Cubic Sr2CrMnO6 from first principles

This crystal was derived from Sr2CrReO6 (Fm-3m) by replacing Re by Mn.

Structure relaxed by PBEsol in a DFT program. Also run on that structure: r2SCAN. Relaxed separately: the machine-learned potential SevenNet-l3i5.

Computing times, on virtual CPUs of a shared Intel Xeon (Granite Rapids) server
Method | k-points | One run
PBEsol | 8×8×8 | 31 s on 1 CPU
r2SCAN | 8×8×8 | 2 min on 1 CPU
HSE06 | 4×4×4 | 2 min on 2 CPUs
SevenNet-l3i5 | n/a | under 1 s on 1 CPU
One run is the wall time to compute the 10-atom cell from scratch, at fixed geometry with those k-points, plus any analysis of its bands, orbitals and charges, which differs between methods.

The formation energy's elemental references include antiferromagnetic fcc Mn. The density of states is a broadened average over interpolated bands, and can be 20% or more from the value at the Fermi level itself. Bulk Sr2CrMnO6 was computed with parallel spins. At its relaxed geometry under PBEsol, the lower of two antiparallel starts ends about 260 meV per magnetic atom lower, so the moment, gap and stability given are not the ground state's.

Formation energy (eV/atom): PBEsol gives −2.391
Spin moment per atom (μB): PBEsol gives 0.48, r2SCAN gives 0.50
Volume per atom (Å³): PBEsol gives 10.88, SevenNet-l3i5 gives 11.75
Bulk modulus (GPa): PBEsol gives 169
Density of states at E_F (states/eV per atom): PBEsol gives 0.74, r2SCAN gives 0.54
Shear modulus (GPa): PBEsol gives 99
Debye temperature from elasticity (K): PBEsol gives 619

It has no band gap in PBEsol, and the states at the Fermi level are mainly Cr d and O p.

At 0 K, SevenNet-l3i5 finds it unstable, with imaginary vibration at the zone centre (down to 181i cm⁻¹).

The crystal is cubic (Fm-3m). Its primitive cell in fractional coordinates:
a, b, c = 5.358, 5.358, 5.358 Å; α, β, γ = 60°, 60°, 60°
O 0.7503 0.2497 0.2497
O 0.2497 0.7503 0.7503
O 0.2497 0.7503 0.2497
O 0.7503 0.2497 0.7503
O 0.2497 0.2497 0.7503
O 0.7503 0.7503 0.2497
Cr 0.5 0.5 0.5
Sr 0.25 0.25 0.25
Sr 0.75 0.75 0.75
Mn 0 0 0